Relaxed structures: Mg5Zn

Biaxial strain was applied to Mg5Zn in the (100) plane. Positive strain is tensile. Indices refer to the conventional cell of the ordered crystal (Amm2). On the hexagonal axes of the simpler crystal in which Mg and Zn aren't told apart, (100) is of the type {0001}. The atoms and the rest of the lattice relaxed, so that the only stress is the imposed one.

Mg5Zn (Amm2), relaxed in r2SCAN:
{"group": "Amm2", "cell": {"a": 4.96, "b": 3.169, "c": 15.864}, "sites": [["Mg", "2a", 0, 0, 0.3382], ["Mg", "2a", 0, 0, 0.6708], ["Mg", "2a", 0, 0, 0.9984], ["Mg", "2b", 0.5, 0, 0.1096], ["Mg", "2b", 0.5, 0, 0.791], ["Zn", "2b", 0.5, 0, 0.4488]]}

Mg5Zn (Amm2), relaxed in PBEsol:
{"group": "Amm2", "cell": {"a": 4.952, "b": 3.168, "c": 15.836}, "sites": [["Mg", "2a", 0, 0, 0.0016], ["Mg", "2a", 0, 0, 0.3293], ["Mg", "2a", 0, 0, 0.6617], ["Mg", "2b", 0.5, 0, 0.2088], ["Mg", "2b", 0.5, 0, 0.8906], ["Zn", "2b", 0.5, 0, 0.5511]]}

Mg5Zn (Amm2), relaxed in HISS:
{"group": "Amm2", "cell": {"a": 5.006, "b": 3.178, "c": 16.069}, "sites": [["Mg", "2a", 0, 0, 0.339], ["Mg", "2a", 0, 0, 0.6712], ["Mg", "2a", 0, 0, 0.9993], ["Mg", "2b", 0.5, 0, 0.1093], ["Mg", "2b", 0.5, 0, 0.7902], ["Zn", "2b", 0.5, 0, 0.4479]]}

Mg5Zn (Amm2), relaxed in HSE06:
{"group": "Amm2", "cell": {"a": 5.011, "b": 3.174, "c": 16.067}, "sites": [["Mg", "2a", 0, 0, 0.0005], ["Mg", "2a", 0, 0, 0.3288], ["Mg", "2a", 0, 0, 0.661], ["Mg", "2b", 0.5, 0, 0.2103], ["Mg", "2b", 0.5, 0, 0.8905], ["Zn", "2b", 0.5, 0, 0.552]]}

Mg5Zn (Amm2), +1% biaxial strain in the (100) plane, relaxed in r2SCAN:
{"group": "Amm2", "cell": {"a": 4.942, "b": 3.201, "c": 16.022}, "sites": [["Mg", "2a", 0, 0, 0.3386], ["Mg", "2a", 0, 0, 0.6709], ["Mg", "2a", 0, 0, 0.9981], ["Mg", "2b", 0.5, 0, 0.1095], ["Mg", "2b", 0.5, 0, 0.791], ["Zn", "2b", 0.5, 0, 0.4486]]}

Mg5Zn (Amm2), +1% biaxial strain in the (100) plane, relaxed in PBEsol:
{"group": "Amm2", "cell": {"a": 4.931, "b": 3.2, "c": 15.993}, "sites": [["Mg", "2a", 0, 0, 0.3387], ["Mg", "2a", 0, 0, 0.6708], ["Mg", "2a", 0, 0, 0.998], ["Mg", "2b", 0.5, 0, 0.1093], ["Mg", "2b", 0.5, 0, 0.7912], ["Zn", "2b", 0.5, 0, 0.4488]]}

Mg5Zn (Amm2), +1% biaxial strain in the (100) plane, relaxed in HISS:
{"group": "Amm2", "cell": {"a": 4.985, "b": 3.21, "c": 16.228}, "sites": [["Mg", "2a", 0, 0, 0.3394], ["Mg", "2a", 0, 0, 0.6713], ["Mg", "2a", 0, 0, 0.9988], ["Mg", "2b", 0.5, 0, 0.1093], ["Mg", "2b", 0.5, 0, 0.7903], ["Zn", "2b", 0.5, 0, 0.4478]]}

Mg5Zn (Amm2), +1% biaxial strain in the (100) plane, relaxed in HSE06:
{"group": "Amm2", "cell": {"a": 4.99, "b": 3.206, "c": 16.228}, "sites": [["Mg", "2a", 0, 0, 0.0009], ["Mg", "2a", 0, 0, 0.3287], ["Mg", "2a", 0, 0, 0.6606], ["Mg", "2b", 0.5, 0, 0.2102], ["Mg", "2b", 0.5, 0, 0.8906], ["Zn", "2b", 0.5, 0, 0.5522]]}

Mg5Zn (Amm2), +2% biaxial strain in the (100) plane, relaxed in r2SCAN:
{"group": "Amm2", "cell": {"a": 4.917, "b": 3.233, "c": 16.181}, "sites": [["Mg", "2a", 0, 0, 0.339], ["Mg", "2a", 0, 0, 0.6711], ["Mg", "2a", 0, 0, 0.9977], ["Mg", "2b", 0.5, 0, 0.1096], ["Mg", "2b", 0.5, 0, 0.7909], ["Zn", "2b", 0.5, 0, 0.4485]]}

Mg5Zn (Amm2), +2% biaxial strain in the (100) plane, relaxed in PBEsol:
{"group": "Amm2", "cell": {"a": 4.909, "b": 3.232, "c": 16.151}, "sites": [["Mg", "2a", 0, 0, 0.0024], ["Mg", "2a", 0, 0, 0.329], ["Mg", "2a", 0, 0, 0.6609], ["Mg", "2b", 0.5, 0, 0.2088], ["Mg", "2b", 0.5, 0, 0.8908], ["Zn", "2b", 0.5, 0, 0.5514]]}

Mg5Zn (Amm2), +2% biaxial strain in the (100) plane, relaxed in HISS:
{"group": "Amm2", "cell": {"a": 4.954, "b": 3.241, "c": 16.389}, "sites": [["Mg", "2a", 0, 0, 0.3397], ["Mg", "2a", 0, 0, 0.6715], ["Mg", "2a", 0, 0, 0.9983], ["Mg", "2b", 0.5, 0, 0.1092], ["Mg", "2b", 0.5, 0, 0.7903], ["Zn", "2b", 0.5, 0, 0.4477]]}

Mg5Zn (Amm2), +2% biaxial strain in the (100) plane, relaxed in HSE06:
{"group": "Amm2", "cell": {"a": 4.957, "b": 3.237, "c": 16.389}, "sites": [["Mg", "2a", 0, 0, 0.3398], ["Mg", "2a", 0, 0, 0.6714], ["Mg", "2a", 0, 0, 0.9986], ["Mg", "2b", 0.5, 0, 0.1094], ["Mg", "2b", 0.5, 0, 0.7899], ["Zn", "2b", 0.5, 0, 0.4478]]}

Mg5Zn (Amm2), +3% biaxial strain in the (100) plane, relaxed in r2SCAN:
{"group": "Amm2", "cell": {"a": 4.889, "b": 3.265, "c": 16.34}, "sites": [["Mg", "2a", 0, 0, 0.3393], ["Mg", "2a", 0, 0, 0.6713], ["Mg", "2a", 0, 0, 0.9973], ["Mg", "2b", 0.5, 0, 0.1096], ["Mg", "2b", 0.5, 0, 0.7908], ["Zn", "2b", 0.5, 0, 0.4485]]}

Mg5Zn (Amm2), +3% biaxial strain in the (100) plane, relaxed in PBEsol:
{"group": "Amm2", "cell": {"a": 4.881, "b": 3.263, "c": 16.31}, "sites": [["Mg", "2a", 0, 0, 0.0028], ["Mg", "2a", 0, 0, 0.3288], ["Mg", "2a", 0, 0, 0.6605], ["Mg", "2b", 0.5, 0, 0.2088], ["Mg", "2b", 0.5, 0, 0.8908], ["Zn", "2b", 0.5, 0, 0.5514]]}

Mg5Zn (Amm2), +3% biaxial strain in the (100) plane, relaxed in HISS:
{"group": "Amm2", "cell": {"a": 4.936, "b": 3.273, "c": 16.549}, "sites": [["Mg", "2a", 0, 0, 0.3402], ["Mg", "2a", 0, 0, 0.6716], ["Mg", "2a", 0, 0, 0.9979], ["Mg", "2b", 0.5, 0, 0.1092], ["Mg", "2b", 0.5, 0, 0.7904], ["Zn", "2b", 0.5, 0, 0.4475]]}

Mg5Zn (Amm2), +3% biaxial strain in the (100) plane, relaxed in HSE06:
{"group": "Amm2", "cell": {"a": 4.934, "b": 3.269, "c": 16.549}, "sites": [["Mg", "2a", 0, 0, 0.3402], ["Mg", "2a", 0, 0, 0.6716], ["Mg", "2a", 0, 0, 0.9981], ["Mg", "2b", 0.5, 0, 0.1094], ["Mg", "2b", 0.5, 0, 0.7899], ["Zn", "2b", 0.5, 0, 0.4476]]}

Mg5Zn (Amm2), +3% biaxial strain in the (100) plane, other dimensions held, relaxed in r2SCAN:
{"group": "Amm2", "cell": {"a": 4.96, "b": 3.265, "c": 16.34}, "sites": [["Mg", "2a", 0, 0, 0.3391], ["Mg", "2a", 0, 0, 0.6712], ["Mg", "2a", 0, 0, 0.9976], ["Mg", "2b", 0.5, 0, 0.1094], ["Mg", "2b", 0.5, 0, 0.7911], ["Zn", "2b", 0.5, 0, 0.4484]]}

Mg5Zn (Amm2), +3% biaxial strain in the (100) plane, other dimensions held, relaxed in PBEsol:
{"group": "Amm2", "cell": {"a": 4.952, "b": 3.263, "c": 16.31}, "sites": [["Mg", "2a", 0, 0, 0.0025], ["Mg", "2a", 0, 0, 0.329], ["Mg", "2a", 0, 0, 0.6607], ["Mg", "2b", 0.5, 0, 0.2086], ["Mg", "2b", 0.5, 0, 0.891], ["Zn", "2b", 0.5, 0, 0.5514]]}

Mg5Zn (Amm2), +3% biaxial strain in the (100) plane, other dimensions held, relaxed in HISS:
{"group": "Amm2", "cell": {"a": 5.006, "b": 3.273, "c": 16.549}, "sites": [["Mg", "2a", 0, 0, 0.3399], ["Mg", "2a", 0, 0, 0.6715], ["Mg", "2a", 0, 0, 0.9983], ["Mg", "2b", 0.5, 0, 0.1091], ["Mg", "2b", 0.5, 0, 0.7904], ["Zn", "2b", 0.5, 0, 0.4476]]}

Mg5Zn (Amm2), +3% biaxial strain in the (100) plane, other dimensions held, relaxed in HSE06:
{"group": "Amm2", "cell": {"a": 5.01, "b": 3.269, "c": 16.549}, "sites": [["Mg", "2a", 0, 0, 0.3399], ["Mg", "2a", 0, 0, 0.6714], ["Mg", "2a", 0, 0, 0.9985], ["Mg", "2b", 0.5, 0, 0.1093], ["Mg", "2b", 0.5, 0, 0.79], ["Zn", "2b", 0.5, 0, 0.4477]]}
